Relaxed structures: NbS2

Sheets with different numbers of (0001) layers were taken from layered NbS2, stacked as in the bulk. Each sheet stands free in vacuum, and its atoms and in-plane lattice relaxed.

NbS2 (R3m), relaxed in optB88-vdW (CP2K):
{"group": "R3m", "cell": {"a": 3.347, "c": 18.146}, "sites": [["Nb", "3a", 0, 0, 0.0004], ["S", "3a", 0, 0, 0.5804], ["S", "3a", 0, 0, 0.7532]]}

A sheet of NbS2 (R3m), 1 layer, relaxed in PBE+D3(BJ) (VASP):
3
Lattice="3.3114 0 0 -1.6557 2.8677 0 0 0 16.1291" pbc="T T F"
S 0 1.912 6.497
Nb 0 0 8.063
S 0 1.912 9.629

A sheet of NbS2 (R3m), 1 layer, relaxed in optB88-vdW (CP2K):
3
Lattice="3.3478 0 0 -1.6739 2.8993 0 0 0 16.1291" pbc="T T F"
S 0 1.933 6.492
Nb 0 0 8.063
S 0 1.933 9.633

A sheet of NbS2 (R3m), 2 layers, relaxed in PBE+D3(BJ) (VASP):
6
Lattice="3.3051 0 0 -1.6525 2.8623 0 0 0 22.0116" pbc="T T F"
S 0 1.908 6.468
Nb 0 0 8.038
S 0 1.908 9.6
S 0 0 12.408
Nb 1.653 0.954 13.968
S 0 0 15.542

A sheet of NbS2 (R3m), 2 layers, relaxed in optB88-vdW (CP2K):
6
Lattice="3.347 0 0 -1.6735 2.8986 0 0 0 22.0116" pbc="T T F"
S 0 1.932 6.399
Nb 0 0 7.97
S 0 1.932 9.538
S 0 0 12.471
Nb 1.674 0.966 14.035
S 0 0 15.611

A sheet of NbS2 (R3m), 3 layers, relaxed in PBE+D3(BJ) (VASP):
9
Lattice="3.3029 0 0 -1.6515 2.8604 0 0 0 27.894" pbc="T T F"
S 0 1.907 6.45
Nb 0 0 8.021
S 0 1.907 9.584
S 0 0 12.382
Nb 1.651 0.953 13.943
S 0 0 15.512
S 1.651 0.953 18.307
Nb 0 1.907 19.866
S 1.651 0.953 21.443

A sheet of NbS2 (R3m), 3 layers, relaxed in optB88-vdW (CP2K):
9
Lattice="3.3467 0 0 -1.6734 2.8984 0 0 0 27.894" pbc="T T F"
S 0 1.932 6.31
Nb 0 0 7.881
S 0 1.932 9.449
S 0 0 12.377
Nb 1.673 0.966 13.942
S 0 0 15.515
S 1.673 0.966 18.443
Nb 0 1.932 20.008
S 1.673 0.966 21.584
